Orthorhombic Au7Cu2In2 from first principles

This crystal was derived from Au7Ag2In2 (Immm) by replacing Ag by Cu.

Method
The geometry is from r2SCAN (VASP, 500 eV cutoff) under symmetry constraints. Values from PBEsol (VASP) and the machine-learned potential MACE-MPA-0 follow a separate relaxation.

Computing times, on virtual CPUs of a shared Intel Xeon server
Method | k-points | One run
r2SCAN (VASP) | 9×9×9 | not given
r2SCAN (GPAW) | 9×9×9 | 23 min on 8 CPUs
PBEsol (VASP) | 9×9×9 | not given
MACE-MPA-0 | n/a | under 1 s on 1 CPU
One run is the wall time to compute the 11-atom cell from scratch, at fixed geometry with those k-points, plus any analysis of its bands, orbitals and charges, which differs between methods.

The density of states is a broadened average over interpolated bands, and can be 20% or more from the value at the Fermi level itself.

Structure
{"space_group": "Immm (No. 71)", "abc_angstrom": [3.766, 8.053, 12.99], "angles": [90, 90, 90], "sites": [["Cu", "4i", 0, 0, 0.1746], ["In", "4g", 0, 0.2799, 0], ["Au", "2b", 0.5, 0, 0], ["Au", "4j", 0, 0.5, 0.1679], ["Au", "8l", 0, 0.2636, 0.3359]]}

Properties
Property | Method and value
Formation energy (eV/atom) | r2SCAN gives −0.112, PBEsol gives −0.096, MACE-MPA-0 gives −0.085
Volume per atom (Å³) | r2SCAN gives 17.91, PBEsol gives 17.40, MACE-MPA-0 gives 18.51
Bulk modulus (GPa) | MACE-MPA-0 gives 101
Density of states within 0.4 eV of E_F (states/eV per atom) | r2SCAN gives 0.30, PBEsol gives 0.31

It has no band gap in r2SCAN.

Stability
At 0 K, MACE-MPA-0 finds no imaginary vibration in a supercell of 22 atoms.